Relaxed structures: Ta2W2Mo

In Ta2W2Mo, every Mo atom was replaced by Nb or Re. Each began in the structure of Ta2W2Mo, and the atoms and the lattice relaxed within its symmetry.

Ta2W2Mo (I4mm), relaxed in r2SCAN+SOC:
{"group": "I4mm", "cell": {"a": 3.205, "c": 16.102}, "sites": [["Mo", "2a", 0, 0, 0.3972], ["Ta", "2a", 0, 0, 0.1996], ["Ta", "2a", 0, 0, 0.9998], ["W", "2a", 0, 0, 0.6001], ["W", "2a", 0, 0, 0.8034]]}

Ta2W2Mo (I4mm), relaxed in HISS+SOC:
{"group": "I4mm", "cell": {"a": 3.196, "c": 16.101}, "sites": [["Mo", "2a", 0, 0, 0.3965], ["Ta", "2a", 0, 0, 0.1992], ["Ta", "2a", 0, 0, 0.9996], ["W", "2a", 0, 0, 0.6002], ["W", "2a", 0, 0, 0.8045]]}

Ta2W2Nb (I4mm), relaxed in HISS+SOC:
{"group": "I4mm", "cell": {"a": 3.234, "c": 16.247}, "sites": [["Nb", "2a", 0, 0, 0.3954], ["Ta", "2a", 0, 0, 0.004], ["Ta", "2a", 0, 0, 0.1997], ["W", "2a", 0, 0, 0.6005], ["W", "2a", 0, 0, 0.8004]]}

Ta2W2Re (I4mm), relaxed in PBEsol:
{"group": "I4mm", "cell": {"a": 3.178, "c": 15.986}, "sites": [["Re", "2a", 0, 0, 0.3977], ["Ta", "2a", 0, 0, 0.1993], ["Ta", "2a", 0, 0, 0.9996], ["W", "2a", 0, 0, 0.5999], ["W", "2a", 0, 0, 0.8036]]}

Ta2W2Re (I4mm), relaxed in r2SCAN+SOC:
{"group": "I4mm", "cell": {"a": 3.194, "c": 16.067}, "sites": [["Re", "2a", 0, 0, 0.3975], ["Ta", "2a", 0, 0, 0.1993], ["Ta", "2a", 0, 0, 0.9995], ["W", "2a", 0, 0, 0.5999], ["W", "2a", 0, 0, 0.8039]]}

Ta2W2Re (I4mm), relaxed in HISS+SOC:
{"group": "I4mm", "cell": {"a": 3.185, "c": 16.064}, "sites": [["Re", "2a", 0, 0, 0.3972], ["Ta", "2a", 0, 0, 0.1992], ["Ta", "2a", 0, 0, 0.9994], ["W", "2a", 0, 0, 0.5997], ["W", "2a", 0, 0, 0.8045]]}

Ta2W2Re (I4mm), relaxed in HSE06:
{"group": "I4mm", "cell": {"a": 3.185, "c": 16.088}, "sites": [["Re", "2a", 0, 0, 0.3972], ["Ta", "2a", 0, 0, 0.1989], ["Ta", "2a", 0, 0, 0.9998], ["W", "2a", 0, 0, 0.5998], ["W", "2a", 0, 0, 0.8044]]}
